Crystal record: PtFeCoNi5 (Immm)

This crystal was derived from MnFeNi6 (Fm-3m; itself made from Ni3Fe by substitution) by replacing Mn by Pt, then replacing 16.7% of the Ni by Co in an ordered pattern.

How was it computed?
The geometry is from PBEsol (VASP, 450 eV cutoff) under symmetry constraints. Values from the machine-learned potential PET-OMat-S follow a separate relaxation.

Computing times, on virtual CPUs of a shared server
Method | k-points | One run
PBEsol (VASP) | 9×9×9 | 2.7 min on 16 CPUs
PET-OMat-S | n/a | under 1 s on 1 CPU
One run is the wall time to compute the 8-atom cell from scratch, at fixed geometry with those k-points, plus any analysis of its bands, orbitals and charges, which differs between methods.

The density of states is a broadened average over interpolated bands, and can be 20% or more from the value at the Fermi level itself. The spins were started parallel, and another order may lie lower.

Where are the atoms?
data_PtFeCoNi5
_symmetry_space_group_name_H-M 'Immm'
_symmetry_Int_Tables_number 71
_cell_length_a 5.004
_cell_length_b 5.011
_cell_length_c 7.133
_cell_angle_alpha 90
_cell_angle_beta 90
_cell_angle_gamma 90
loop_
_atom_site_label
_atom_site_fract_x
_atom_site_fract_y
_atom_site_fract_z
Pt1 0 0 0.5
Fe1 0 0 0
Co1 0.5 0 0
Ni1 0.25 0.25 0.25
Ni2 0 0.5 0

What does the calculation predict?
Property | PBEsol | PET-OMat-S
Formation energy (eV/atom) | −0.048 | −0.056
Spin moment per atom (μB) | 0.99 | n/a
Volume per atom (Å³) | 11.18 | 11.64
Bulk modulus (GPa) | n/a | 196
Density of states within 0.4 eV of E_F (states/eV per atom) | 1.14 | n/a

It has no band gap in PBEsol, and the states at the Fermi level are mainly Ni d.

What is known of its stability?
At 0 K, PET-OMat-S finds no imaginary vibration in a supercell of 64 atoms.